Relaxed structures: YbCuPbSe3

In YbCuPbSe3, one Cu atom in 6 was replaced by Co, Ni or Ag. All runs used one cell of 36 atoms, in which the atoms and the lattice relaxed.

YbCuPbSe3 (Cmcm), relaxed in r2SCAN:
{"group": "Cmcm", "cell": {"a": 4.004, "b": 13.638, "c": 10.63}, "sites": [["Cu", "4c", 0, 0.4717, 0.75], ["Pb", "4c", 0, 0.2406, 0.25], ["Se", "4c", 0, 0.0764, 0.75], ["Se", "8f", 0, 0.3608, 0.5703], ["Yb", "4a", 0, 0, 0]]}

YbCuPbSe3 (Cmcm), relaxed in PBEsol:
{"group": "Cmcm", "cell": {"a": 3.941, "b": 13.464, "c": 10.438}, "sites": [["Cu", "4c", 0, 0.4691, 0.75], ["Pb", "4c", 0, 0.241, 0.25], ["Se", "4c", 0, 0.0764, 0.75], ["Se", "8f", 0, 0.3583, 0.5669], ["Yb", "4a", 0, 0, 0]]}

Ag substituting for Cu in YbCuPbSe3 (Cmcm), 1 in 6, relaxed in r2SCAN:
{"group": "Amm2", "cell": {"a": 10.628, "b": 12.065, "c": 13.688}, "sites": [["Ag", "2b", 0.5, 0, 0.8083], ["Cu", "2a", 0, 0, 0.86], ["Cu", "4d", 0, 0.1658, 0.3599], ["Cu", "4e", 0.5, 0.1627, 0.304], ["Pb", "2a", 0, 0, 0.5772], ["Pb", "2b", 0.5, 0, 0.0922], ["Pb", "4d", 0, 0.1672, 0.0729], ["Pb", "4e", 0.5, 0.1643, 0.5965], ["Se", "2a", 0, 0, 0.2558], ["Se", "2b", 0.5, 0, 0.4104], ["Se", "4c", 0.1793, 0, 0.971], ["Se", "4c", 0.3055, 0, 0.6892], ["Se", "4d", 0, 0.1679, 0.757], ["Se", "4e", 0.5, 0.1805, 0.9168], ["Se", "8f", 0.1778, 0.1663, 0.4712], ["Se", "8f", 0.3202, 0.1659, 0.1941], ["Yb", "4c", 0.2497, 0, 0.3335], ["Yb", "8f", 0.2506, 0.1675, 0.8333]]}

Ag substituting for Cu in YbCuPbSe3 (Cmcm), 1 in 6, relaxed in PBEsol:
{"group": "Amm2", "cell": {"a": 10.432, "b": 11.871, "c": 13.517}, "sites": [["Ag", "2b", 0.5, 0, 0.8054], ["Cu", "2a", 0, 0, 0.8624], ["Cu", "4d", 0, 0.1659, 0.3625], ["Cu", "4e", 0.5, 0.1627, 0.3012], ["Pb", "2a", 0, 0, 0.5768], ["Pb", "2b", 0.5, 0, 0.0908], ["Pb", "4d", 0, 0.1671, 0.0736], ["Pb", "4e", 0.5, 0.1638, 0.5971], ["Se", "2a", 0, 0, 0.2557], ["Se", "2b", 0.5, 0, 0.4106], ["Se", "4c", 0.1825, 0, 0.9735], ["Se", "4c", 0.3021, 0, 0.6873], ["Se", "4d", 0, 0.1679, 0.7569], ["Se", "4e", 0.5, 0.1803, 0.9163], ["Se", "8f", 0.1814, 0.1661, 0.4738], ["Se", "8f", 0.3167, 0.166, 0.1914], ["Yb", "4c", 0.2499, 0, 0.3333], ["Yb", "8f", 0.2505, 0.1676, 0.8334]]}
